Relaxed structures: HfTiO4

One point defect at a time was put into HfTiO4: O interstitial; H interstitial. The perfect cell has 24 atoms. Its lattice was held, and the atoms relaxed.

HfTiO4 (P-421m), relaxed in PBE (VASP):
{"group": "P-42_1m", "cell": {"a": 4.755, "c": 6.201}, "sites": [["Hf", "2c", 0, 0.5, 0.6272], ["O", "4e", 0.1911, 0.6911, 0.3635], ["O", "4e", 0.1978, 0.6978, 0.8876], ["Ti", "2c", 0, 0.5, 0.1176]]}

A neutral O interstitial in HfTiO4 (P-421m), 24-atom cell, relaxed in PBE (VASP):
25
Lattice="-4.7552 4.7552 0 -4.7552 -4.7552 0 4.7552 0 6.2011" pbc="T T T"
O -0.893 1.385 0.699
O -3.885 3.28 0.682
O -3.804 -1.476 0.761
Ti -7.186 -0.2 0.768
Ti -2.409 0.067 0.771
O -5.678 1.354 0.843
O -6.387 -1.108 2.211
O -3.151 1.042 2.228
O -3.295 -3.956 2.3
Hf -4.722 -2.484 2.316
O -1.463 -0.923 2.309
Hf -4.727 2.424 2.399
O -4.32 -0.791 3.524
Hf 2.482 -0.062 3.909
Hf -2.364 -0.024 3.918
O -0.907 -3.286 3.967
O 0.933 -1.48 4.024
O -0.929 1.459 3.992
O -3.525 -1.883 4.178
Ti 0.106 -2.422 5.517
O 1.453 0.827 5.529
O -3.311 0.927 5.522
O -1.41 -0.93 5.552
Ti -0.202 2.246 5.616
O -1.442 3.715 5.559

A neutral H interstitial in HfTiO4 (P-421m), 24-atom cell, spin-polarized, relaxed in PBE (VASP):
25
Lattice="-4.7552 4.7552 0 -4.7552 -4.7552 0 4.7552 0 6.2011" pbc="T T T"
H -1.857 2.183 0.725
O -3.722 -1.492 0.785
Ti -2.36 -0.193 0.8
Ti -7.064 0.064 0.791
O -5.639 1.477 0.769
O -1.076 1.577 0.802
O -3.636 3.257 0.771
O -3.261 -3.846 2.332
O -6.101 -0.862 2.335
O -1.36 -0.886 2.322
O -3.255 0.855 2.328
Hf -4.647 2.368 2.341
Hf -4.652 -2.33 2.457
O -0.845 -3.234 3.996
O -3.73 -1.471 4.033
O 1.037 -1.462 3.965
Hf -2.295 0.032 3.961
Hf 2.487 0.034 3.952
O -0.858 1.5 4.01
Ti 0.112 -2.302 5.418
O -1.323 -0.91 5.563
O -3.297 0.939 5.571
O 1.487 0.898 5.573
Ti 0.128 2.327 5.55
O -1.334 3.855 5.575
